Trigonal Y2Bi2PCl from first principles

The starting structure is that of Bi2Se (P-3m1), with half of the Bi replaced by Y and Se replaced by equal parts of P and Cl in one ordered arrangement.

How was it computed?
The geometry is from r2SCAN+D3(BJ) (our DFT code, 500 eV cutoff) under symmetry constraints. Values from PBE+D3(BJ) (our DFT code) follow a separate relaxation.

Computing times, on virtual CPUs of a shared Intel Xeon (Granite Rapids) server
Method | k-points | One run
r2SCAN+D3(BJ) (our DFT code) | 9×9×1 | 2.6 min on 1 CPU
r2SCAN+D3(BJ) (VASP) | 9×9×1 | not given
PBE+D3(BJ) (our DFT code) | 9×9×1 | 76 s on 1 CPU
r2SCAN+rVV10 (our DFT code) | 9×9×1 | 64 s on 1 CPU
One run is the wall time to compute the 12-atom cell from scratch, at fixed geometry with those k-points, plus any analysis of its bands, orbitals and charges, which differs between methods.

A machine-learned potential finds that this structure, once disturbed, distorts and gains at least 32 meV per atom. The density of states is a broadened average over interpolated bands, and can be 20% or more from the value at the Fermi level itself. The formation energy's elemental references include orthorhombic P.

Where are the atoms?
The crystal is trigonal (P3m1). Its primitive cell in extended XYZ format, in Å:
12
Lattice="3.9173 0 0 -1.9587 3.3925 0 0 0 26.1222" pbc="T T T"
P 0 2.262 20.244
P 0 0 9.781
Cl 1.959 1.131 6.33
Cl 0 0 17.089
Y 1.959 1.131 11.505
Y 1.959 1.131 18.711
Y 1.959 1.131 24.793
Y 0 0 21.894
Bi 0 2.262 13.777
Bi 0 2.262 8.217
Bi 0 2.262 1.143
Bi 0 0 3.248

What does the calculation predict?
Formation energy (eV/atom): r2SCAN+D3(BJ) gives −0.869, PBE+D3(BJ) gives −0.788
Volume per atom (Å³): r2SCAN+D3(BJ) gives 28.93, PBE+D3(BJ) gives 28.01
Density of states within 0.4 eV of E_F (states/eV per atom): r2SCAN+D3(BJ) gives 0.63, PBE+D3(BJ) gives 0.63

It has no band gap in r2SCAN+D3(BJ), and the states at the Fermi level are mainly Y d and Bi p.